Relaxed structures: RhCu2Ga

A uniaxial stress strained RhCu2Ga along [110]. Positive strain is tensile. The atoms and the rest of the lattice relaxed, so that the only stress is the imposed one.

RhCu2Ga (P4/mmm), relaxed in LDA (GPAW):
{"group": "P4/mmm", "cell": {"a": 3.56, "c": 3.859}, "sites": [["Cu", "2e", 0, 0.5, 0.5], ["Ga", "1c", 0.5, 0.5, 0], ["Rh", "1a", 0, 0, 0]]}

RhCu2Ga (P4/mmm), relaxed in OFR2 (VASP):
{"group": "P4/mmm", "cell": {"a": 3.59, "c": 3.882}, "sites": [["Cu", "2e", 0, 0.5, 0.5], ["Ga", "1c", 0.5, 0.5, 0], ["Rh", "1a", 0, 0, 0]]}

RhCu2Ga (P4/mmm), relaxed in r2SCAN+SOC (our DFT code):
{"group": "P4/mmm", "cell": {"a": 3.598, "c": 3.91}, "sites": [["Cu", "2e", 0, 0.5, 0.5], ["Ga", "1c", 0.5, 0.5, 0], ["Rh", "1a", 0, 0, 0]]}

RhCu2Ga (P4/mmm), relaxed in HSE06 (our DFT code):
{"group": "P4/mmm", "cell": {"a": 3.602, "c": 3.963}, "sites": [["Cu", "2e", 0, 0.5, 0.5], ["Ga", "1c", 0.5, 0.5, 0], ["Rh", "1a", 0, 0, 0]]}

RhCu2Ga (P4/mmm), +1% uniaxial strain along [110], relaxed in r2SCAN (our DFT code):
{"group": "Cmmm", "cell": {"a": 5.083, "b": 5.139, "c": 3.891}, "sites": [["Cu", "4f", 0.25, 0.25, 0.5], ["Ga", "2b", 0, 0.5, 0], ["Rh", "2a", 0, 0, 0]]}

RhCu2Ga (P4/mmm), +1% uniaxial strain along [110], relaxed in PBEsol (our DFT code):
{"group": "Cmmm", "cell": {"a": 5.071, "b": 5.127, "c": 3.863}, "sites": [["Cu", "4f", 0.25, 0.25, 0.5], ["Ga", "2b", 0, 0.5, 0], ["Rh", "2a", 0, 0, 0]]}

RhCu2Ga (P4/mmm), +1% uniaxial strain along [110], relaxed in LDA (GPAW):
{"group": "Cmmm", "cell": {"a": 5.029, "b": 5.085, "c": 3.84}, "sites": [["Cu", "4f", 0.25, 0.25, 0.5], ["Ga", "2b", 0, 0.5, 0], ["Rh", "2a", 0, 0, 0]]}

RhCu2Ga (P4/mmm), +1% uniaxial strain along [110], relaxed in OFR2 (VASP):
{"group": "Cmmm", "cell": {"a": 5.072, "b": 5.128, "c": 3.864}, "sites": [["Cu", "4f", 0.25, 0.25, 0.5], ["Ga", "2b", 0, 0.5, 0], ["Rh", "2a", 0, 0, 0]]}

RhCu2Ga (P4/mmm), +1% uniaxial strain along [110], relaxed in r2SCAN+SOC (our DFT code):
{"group": "Cmmm", "cell": {"a": 5.083, "b": 5.139, "c": 3.892}, "sites": [["Cu", "4f", 0.25, 0.25, 0.5], ["Ga", "2b", 0, 0.5, 0], ["Rh", "2a", 0, 0, 0]]}

RhCu2Ga (P4/mmm), +1% uniaxial strain along [110], relaxed in HSE06 (our DFT code):
{"group": "Cmmm", "cell": {"a": 5.088, "b": 5.145, "c": 3.946}, "sites": [["Cu", "4f", 0.25, 0.25, 0.5], ["Ga", "2b", 0, 0.5, 0], ["Rh", "2a", 0, 0, 0]]}

RhCu2Ga (P4/mmm), +2% uniaxial strain along [110], relaxed in r2SCAN (our DFT code):
{"group": "Cmmm", "cell": {"a": 5.077, "b": 5.19, "c": 3.873}, "sites": [["Cu", "4f", 0.25, 0.25, 0.5], ["Ga", "2b", 0, 0.5, 0], ["Rh", "2a", 0, 0, 0]]}

RhCu2Ga (P4/mmm), +2% uniaxial strain along [110], relaxed in PBEsol (our DFT code):
{"group": "Cmmm", "cell": {"a": 5.066, "b": 5.178, "c": 3.845}, "sites": [["Cu", "4f", 0.25, 0.25, 0.5], ["Ga", "2b", 0, 0.5, 0], ["Rh", "2a", 0, 0, 0]]}

RhCu2Ga (P4/mmm), +2% uniaxial strain along [110], relaxed in LDA (GPAW):
{"group": "Cmmm", "cell": {"a": 5.024, "b": 5.135, "c": 3.821}, "sites": [["Cu", "4f", 0.25, 0.25, 0.5], ["Ga", "2b", 0, 0.5, 0], ["Rh", "2a", 0, 0, 0]]}

RhCu2Ga (P4/mmm), +2% uniaxial strain along [110], relaxed in OFR2 (VASP):
{"group": "Cmmm", "cell": {"a": 5.066, "b": 5.179, "c": 3.846}, "sites": [["Cu", "4f", 0.25, 0.25, 0.5], ["Ga", "2b", 0, 0.5, 0], ["Rh", "2a", 0, 0, 0]]}

RhCu2Ga (P4/mmm), +2% uniaxial strain along [110], relaxed in r2SCAN+SOC (our DFT code):
{"group": "Cmmm", "cell": {"a": 5.077, "b": 5.19, "c": 3.873}, "sites": [["Cu", "4f", 0.25, 0.25, 0.5], ["Ga", "2b", 0, 0.5, 0], ["Rh", "2a", 0, 0, 0]]}

RhCu2Ga (P4/mmm), +2% uniaxial strain along [110], relaxed in HSE06 (our DFT code):
{"group": "Cmmm", "cell": {"a": 5.082, "b": 5.196, "c": 3.929}, "sites": [["Cu", "4f", 0.25, 0.25, 0.5], ["Ga", "2b", 0, 0.5, 0], ["Rh", "2a", 0, 0, 0]]}

RhCu2Ga (P4/mmm), +3% uniaxial strain along [110], relaxed in r2SCAN (our DFT code) (doubtful):
{"group": "Cmmm", "cell": {"a": 5.072, "b": 5.24, "c": 3.855}, "sites": [["Cu", "4f", 0.25, 0.25, 0.5], ["Ga", "2b", 0, 0.5, 0], ["Rh", "2a", 0, 0, 0]]}

RhCu2Ga (P4/mmm), +3% uniaxial strain along [110], relaxed in PBEsol (our DFT code):
{"group": "Cmmm", "cell": {"a": 5.06, "b": 5.229, "c": 3.826}, "sites": [["Cu", "4f", 0.25, 0.25, 0.5], ["Ga", "2b", 0, 0.5, 0], ["Rh", "2a", 0, 0, 0]]}

RhCu2Ga (P4/mmm), +3% uniaxial strain along [110], relaxed in LDA (GPAW):
{"group": "Cmmm", "cell": {"a": 5.019, "b": 5.185, "c": 3.801}, "sites": [["Cu", "4f", 0.25, 0.25, 0.5], ["Ga", "2b", 0, 0.5, 0], ["Rh", "2a", 0, 0, 0]]}

RhCu2Ga (P4/mmm), +3% uniaxial strain along [110], relaxed in OFR2 (VASP):
{"group": "Cmmm", "cell": {"a": 5.06, "b": 5.23, "c": 3.827}, "sites": [["Cu", "4f", 0.25, 0.25, 0.5], ["Ga", "2b", 0, 0.5, 0], ["Rh", "2a", 0, 0, 0]]}

RhCu2Ga (P4/mmm), +3% uniaxial strain along [110], relaxed in r2SCAN+SOC (our DFT code):
{"group": "Cmmm", "cell": {"a": 5.072, "b": 5.241, "c": 3.855}, "sites": [["Cu", "4f", 0.25, 0.25, 0.5], ["Ga", "2b", 0, 0.5, 0], ["Rh", "2a", 0, 0, 0]]}

RhCu2Ga (P4/mmm), +3% uniaxial strain along [110], relaxed in HSE06 (our DFT code):
{"group": "Cmmm", "cell": {"a": 5.076, "b": 5.247, "c": 3.913}, "sites": [["Cu", "4f", 0.25, 0.25, 0.5], ["Ga", "2b", 0, 0.5, 0], ["Rh", "2a", 0, 0, 0]]}

RhCu2Ga (P4/mmm), +3% uniaxial strain along [110], other dimensions held, relaxed in r2SCAN (our DFT code):
{"group": "Cmmm", "cell": {"a": 5.088, "b": 5.24, "c": 3.909}, "sites": [["Cu", "4f", 0.25, 0.25, 0.5], ["Ga", "2b", 0, 0.5, 0], ["Rh", "2a", 0, 0, 0]]}

RhCu2Ga (P4/mmm), +3% uniaxial strain along [110], other dimensions held, relaxed in PBEsol (our DFT code):
{"group": "Cmmm", "cell": {"a": 5.077, "b": 5.229, "c": 3.881}, "sites": [["Cu", "4f", 0.25, 0.25, 0.5], ["Ga", "2b", 0, 0.5, 0], ["Rh", "2a", 0, 0, 0]]}

RhCu2Ga (P4/mmm), +3% uniaxial strain along [110], other dimensions held, relaxed in LDA (GPAW):
{"group": "Cmmm", "cell": {"a": 5.034, "b": 5.185, "c": 3.859}, "sites": [["Cu", "4f", 0.25, 0.25, 0.5], ["Ga", "2b", 0, 0.5, 0], ["Rh", "2a", 0, 0, 0]]}

RhCu2Ga (P4/mmm), +3% uniaxial strain along [110], other dimensions held, relaxed in OFR2 (VASP):
{"group": "Cmmm", "cell": {"a": 5.077, "b": 5.23, "c": 3.882}, "sites": [["Cu", "4f", 0.25, 0.25, 0.5], ["Ga", "2b", 0, 0.5, 0], ["Rh", "2a", 0, 0, 0]]}

RhCu2Ga (P4/mmm), +3% uniaxial strain along [110], other dimensions held, relaxed in r2SCAN+SOC (our DFT code):
{"group": "Cmmm", "cell": {"a": 5.088, "b": 5.241, "c": 3.91}, "sites": [["Cu", "4f", 0.25, 0.25, 0.5], ["Ga", "2b", 0, 0.5, 0], ["Rh", "2a", 0, 0, 0]]}

RhCu2Ga (P4/mmm), +3% uniaxial strain along [110], other dimensions held, relaxed in HSE06 (our DFT code):
{"group": "Cmmm", "cell": {"a": 5.094, "b": 5.247, "c": 3.963}, "sites": [["Cu", "4f", 0.25, 0.25, 0.5], ["Ga", "2b", 0, 0.5, 0], ["Rh", "2a", 0, 0, 0]]}
